Relaxed structures: Ni5AuIn2

In Ni5AuIn2, a fraction x of the In atoms was replaced by Co. Every composition used one cell of 16 atoms with 4 of these sites, and the atoms and the lattice relaxed.

Ni10Au2In3Co (Pmmm), spin-polarized, relaxed in r2SCAN:
{"group": "Pmmm", "cell": {"a": 5.41, "b": 5.43, "c": 7.15}, "sites": [["Au", "1b", 0.5, 0, 0], ["Au", "1g", 0, 0.5, 0.5], ["Co", "1a", 0, 0, 0], ["In", "1c", 0, 0, 0.5], ["In", "1f", 0.5, 0.5, 0], ["In", "1h", 0.5, 0.5, 0.5], ["Ni", "8A", 0.2377, 0.2423, 0.2394], ["Ni", "1d", 0.5, 0, 0.5], ["Ni", "1e", 0, 0.5, 0]]}

Ni5AuInCo (Immm), spin-polarized, relaxed in PBEsol:
{"group": "Immm", "cell": {"a": 5.208, "b": 5.345, "c": 7.123}, "sites": [["Au", "2b", 0, 0.5, 0.5], ["Co", "2a", 0, 0, 0], ["In", "2c", 0, 0, 0.5], ["Ni", "2d", 0, 0.5, 0], ["Ni", "8k", 0.25, 0.25, 0.25]]}

Ni5AuInCo (Immm), spin-polarized, relaxed in r2SCAN:
{"group": "Immm", "cell": {"a": 5.308, "b": 5.423, "c": 7.05}, "sites": [["Au", "2b", 0, 0.5, 0.5], ["Co", "2a", 0, 0, 0], ["In", "2c", 0, 0, 0.5], ["Ni", "2d", 0, 0.5, 0], ["Ni", "8k", 0.25, 0.25, 0.25]]}

Ni10Au2InCo3 (Pmmm), spin-polarized, relaxed in r2SCAN:
{"group": "Pmmm", "cell": {"a": 5.202, "b": 5.292, "c": 7.073}, "sites": [["Au", "1b", 0.5, 0, 0], ["Au", "1g", 0, 0.5, 0.5], ["Co", "1a", 0, 0, 0], ["Co", "1f", 0.5, 0.5, 0], ["Co", "1h", 0.5, 0.5, 0.5], ["In", "1c", 0, 0, 0.5], ["Ni", "8A", 0.2572, 0.2624, 0.2401], ["Ni", "1d", 0.5, 0, 0.5], ["Ni", "1e", 0, 0.5, 0]]}

Ni5AuCo2 (I4/mmm), spin-polarized, relaxed in PBEsol:
{"group": "I4/mmm", "cell": {"a": 5.063, "c": 7.068}, "sites": [["Au", "2a", 0, 0, 0], ["Co", "4c", 0, 0.5, 0], ["Ni", "2b", 0, 0, 0.5], ["Ni", "8f", 0.25, 0.25, 0.25]]}

Ni5AuCo2 (I4/mmm), spin-polarized, relaxed in r2SCAN:
{"group": "I4/mmm", "cell": {"a": 5.193, "c": 6.911}, "sites": [["Au", "2a", 0, 0, 0], ["Co", "4c", 0, 0.5, 0], ["Ni", "2b", 0, 0, 0.5], ["Ni", "8f", 0.25, 0.25, 0.25]]}
